Crystal record: MnFe5Ni2 (P4/mmm)

This crystal was modelled from MnFe5Co2 (I4/mmm; itself made from Fe5Co3 by substitution) by replacing Co by Ni, then rearranging the Mn and Ni atoms into a pattern of space group P4/mmm.

VASP relaxed the cell in r2SCAN, with PBE PAW potentials (Mn_pv, Fe, Ni), a 500 eV cutoff, Gaussian smearing of 0.1 eV. A copy was also relaxed with PBEsol (VASP) and the machine-learned potential PET-OMat-S.

Computing times, on virtual CPUs of a shared Intel Xeon server
Method | k-points | One run
r2SCAN (VASP) | 6×6×5 | not given
r2SCAN (GPAW) | 6×6×5 | 45 min on 8 CPUs
PBEsol (VASP) | 6×6×5 | not given
PET-OMat-S | n/a | under 1 s on 1 CPU
PBEsol+DMFT (w2dynamics) | 6×6×6 | not given
One run is the wall time to compute the 16-atom cell from scratch, at fixed geometry with those k-points, plus any analysis of its bands, orbitals and charges, which differs between methods. DMFT's k-points and times are for primitive cells, which can have fewer atoms, and one run covers its bands and all the iterations of its loop.

A machine-learned potential finds that this structure, once disturbed, distorts and gains at least 52 meV per atom. r2SCAN tends to overstate a metal's moments. The formation energy's elemental references include antiferromagnetic fcc Mn. The spins were started parallel, and another order may lie lower.

Method | Formation energy (eV/atom) | Spin moment per atom (μB) | Volume per atom (Å³) | Bulk modulus (GPa)
r2SCAN | 0.030 | 2.42 | 11.83 | n/a
PBEsol | 0.107 | 1.87 | 10.97 | n/a
PET-OMat-S | 0.083 | n/a | 11.38 | 136

It has no band gap in r2SCAN, and the states at the Fermi level are mainly Fe d and Ni d. Dynamical mean-field theory (PBEsol+DMFT in w2dynamics; U = 6.6 eV and J = 0.82 eV on Fe d; U = 6 eV and J = 0.76 eV on Mn d; U = 8.5 eV and J = 0.93 eV on Ni d) describes the paramagnet at 600 K. Such results depend on U and J. The paramagnet is a bad metal, in which d electrons of Mn and Fe scatter too strongly to form quasiparticles, so it has no mass enhancement. It has unscreened d moments of up to 2.8 μB.

At 0 K, PET-OMat-S finds it unstable, with imaginary vibration at the zone centre (down to 62i cm⁻¹). In r2SCAN another ordering, of space group P42/mmc, lies 14 meV/atom lower.

The crystal is tetragonal (P4/mmm). Its primitive cell in POSCAR format:
MnFe5Ni2
1.0
0 5.7893 0
5.7186 0 0
0 0 -5.7186
Mn Ni Fe
2 4 10
Direct
0 0 0.5
0 0.5 0
0.5 0.5 0
0.5 0 0.5
0.5 0 0
0 0.5 0.5
0 0 0
0.5 0.5 0.5
0.2558 0.2505 0.2505
0.7442 0.7495 0.7495
0.7442 0.2505 0.7495
0.2558 0.7495 0.2505
0.2558 0.7495 0.7495
0.7442 0.2505 0.2505
0.2558 0.2505 0.7495
0.7442 0.7495 0.2505